Relaxed structures: Ba2Ir2RhAuB4

In Ba2Ir2RhAuB4, every Ir atom was replaced by Co, Ru or Pt. Each began in the structure of Ba2Ir2RhAuB4, and the atoms and the lattice relaxed within its symmetry.

Ba2Ir2RhAuB4 (C222), relaxed in LDA (VASP):
{"group": "C222", "cell": {"a": 5.429, "b": 11.491, "c": 5.427}, "sites": [["Au", "2c", 0, 0.5, 0.5], ["B", "8l", 0.2355, 0.0822, 0.2357], ["Ba", "4k", 0.25, 0.25, 0.7518], ["Ir", "2b", 0, 0.5, 0], ["Ir", "2d", 0, 0, 0.5], ["Rh", "2a", 0, 0, 0]]}

Ba2Ir2RhAuB4 (C222), relaxed in vdW-DF3-opt2 (Quantum ESPRESSO):
{"group": "C222", "cell": {"a": 5.488, "b": 11.656, "c": 5.486}, "sites": [["Au", "2c", 0, 0.5, 0.5], ["B", "8l", 0.2348, 0.082, 0.2351], ["Ba", "4k", 0.25, 0.25, 0.7515], ["Ir", "2b", 0, 0.5, 0], ["Ir", "2d", 0, 0, 0.5], ["Rh", "2a", 0, 0, 0]]}

Ba2Co2RhAuB4 (C222), relaxed in PBEsol (our DFT code):
{"group": "C222", "cell": {"a": 5.251, "b": 11.599, "c": 5.248}, "sites": [["Au", "2c", 0, 0.5, 0.5], ["B", "8l", 0.2382, 0.0797, 0.238], ["Ba", "4k", 0.25, 0.25, 0.7503], ["Co", "2b", 0, 0.5, 0], ["Co", "2d", 0, 0, 0.5], ["Rh", "2a", 0, 0, 0]]}

Ba2Co2RhAuB4 (C222), relaxed in vdW-DF3-opt2 (Quantum ESPRESSO):
{"group": "C222", "cell": {"a": 5.284, "b": 11.654, "c": 5.283}, "sites": [["Au", "2c", 0, 0.5, 0.5], ["B", "8l", 0.2377, 0.08, 0.2374], ["Ba", "4k", 0.25, 0.25, 0.7498], ["Co", "2b", 0, 0.5, 0], ["Co", "2d", 0, 0, 0.5], ["Rh", "2a", 0, 0, 0]]}

Ba2Ru2RhAuB4 (C222), relaxed in PBEsol (our DFT code):
{"group": "C222", "cell": {"a": 5.523, "b": 11.383, "c": 5.523}, "sites": [["Au", "2c", 0, 0.5, 0.5], ["B", "8l", 0.2375, 0.0732, 0.2376], ["Ba", "4k", 0.25, 0.25, 0.7524], ["Rh", "2a", 0, 0, 0], ["Ru", "2b", 0, 0.5, 0], ["Ru", "2d", 0, 0, 0.5]]}

Ba2Ru2RhAuB4 (C222), relaxed in vdW-DF3-opt2 (Quantum ESPRESSO):
{"group": "C222", "cell": {"a": 5.557, "b": 11.433, "c": 5.557}, "sites": [["Au", "2c", 0, 0.5, 0.5], ["B", "8l", 0.237, 0.0736, 0.2369], ["Ba", "4k", 0.25, 0.25, 0.7516], ["Rh", "2a", 0, 0, 0], ["Ru", "2b", 0, 0.5, 0], ["Ru", "2d", 0, 0, 0.5]]}

Ba2Pt2RhAuB4 (C222), relaxed in PBEsol (our DFT code):
{"group": "C222", "cell": {"a": 5.448, "b": 11.712, "c": 5.449}, "sites": [["Au", "2c", 0, 0.5, 0.5], ["B", "8l", 0.2366, 0.0876, 0.2365], ["Ba", "4k", 0.25, 0.25, 0.7497], ["Pt", "2b", 0, 0.5, 0], ["Pt", "2d", 0, 0, 0.5], ["Rh", "2a", 0, 0, 0]]}

Ba2Pt2RhAuB4 (C222), relaxed in LDA (VASP):
{"group": "C222", "cell": {"a": 5.419, "b": 11.602, "c": 5.421}, "sites": [["Au", "2c", 0, 0.5, 0.5], ["B", "8l", 0.2365, 0.0883, 0.2363], ["Ba", "4k", 0.25, 0.25, 0.7493], ["Pt", "2b", 0, 0.5, 0], ["Pt", "2d", 0, 0, 0.5], ["Rh", "2a", 0, 0, 0]]}

Ba2Pt2RhAuB4 (C222), relaxed in vdW-DF3-opt2 (Quantum ESPRESSO):
{"group": "C222", "cell": {"a": 5.485, "b": 11.764, "c": 5.487}, "sites": [["Au", "2c", 0, 0.5, 0.5], ["B", "8l", 0.2357, 0.0882, 0.2356], ["Ba", "4k", 0.25, 0.25, 0.7488], ["Pt", "2b", 0, 0.5, 0], ["Pt", "2d", 0, 0, 0.5], ["Rh", "2a", 0, 0, 0]]}

Ba2Pt2RhAuB4 (C222), relaxed in HSE06 (our DFT code):
{"group": "C222", "cell": {"a": 5.463, "b": 11.941, "c": 5.468}, "sites": [["Au", "2a", 0, 0, 0], ["B", "8l", 0.2349, 0.415, 0.2654], ["Ba", "4k", 0.25, 0.25, 0.7503], ["Pt", "2b", 0, 0.5, 0], ["Pt", "2d", 0, 0, 0.5], ["Rh", "2c", 0, 0.5, 0.5]]}
